Tetragonal MgPd8 from first principles

The starting structure is a calculated one from the Open Quantum Materials Database.

We optimised the atoms and lattice with plane-wave r2SCAN in our DFT code, keeping the symmetry. We then ran the hybrid HSE06 (our DFT code) on the result. For comparison we relaxed it with PBEsol (our DFT code) and the machine-learned potential PET-OMat-S.

Computing times, on virtual CPUs of a shared AMD EPYC server
Method | k-points | One run
r2SCAN (our DFT code) | 10×10×10 | 2 min on 1 CPU
r2SCAN (VASP) | 10×10×10 | not given
PBEsol (our DFT code) | 10×10×10 | 88 s on 1 CPU
SCAN+rVV10 (VASP) | 10×10×10 | not given
r2SCAN+SOC (our DFT code) | 10×10×10 | 93 s on 4 CPUs
HSE06 (our DFT code) | 10×10×10 | 79 s on 16 CPUs
PET-OMat-S | n/a | under 1 s on 1 CPU
One run is the wall time to compute the 9-atom cell from scratch, at fixed geometry with those k-points, plus any analysis of its bands, orbitals and charges, which differs between methods.

HSE06 tends to make a metal's bands too wide and its moments too large, so a GGA is often nearer to measurement. The density of states is a broadened average over interpolated bands, and can be 20% or more from the value at the Fermi level itself.

The crystal is tetragonal (I4/mmm). Its primitive cell in POSCAR format:
MgPd8
1.0
-4.1613 4.1613 1.9475
4.1613 -4.1613 1.9475
4.1613 4.1613 -1.9475
Mg Pd
1 8
Direct
0 0 0
0.3342 0.3342 0.6683
0.6658 0.6658 0.3317
0.3342 0.6658 0
0.6658 0.3342 0
0 0.3322 0.3322
0 0.6678 0.6678
0.3322 0 0.3322
0.6678 0 0.6678

At 0 K, PBEsol finds no imaginary vibration at the zone centre.

Property | r2SCAN | HSE06 | PBEsol | PET-OMat-S
Formation energy (eV/atom) | −0.237 | n/a | −0.224 | −0.234
Volume per atom (Å³) | 14.99 | n/a | 14.66 | 15.43
Bulk modulus (GPa) | n/a | n/a | 181 | 146
Density of states at E_F (states/eV per atom) | 1.16 | 0.89 | 1.21 | n/a
Shear modulus (GPa) | n/a | n/a | 63 | 42
Debye temperature from elasticity (K) | n/a | n/a | 326 | 269
Highest phonon at Γ (cm⁻¹) | n/a | n/a | 277 | 256

It has no band gap in r2SCAN, and the states at the Fermi level are mainly Pd d. It has none in HSE06 either.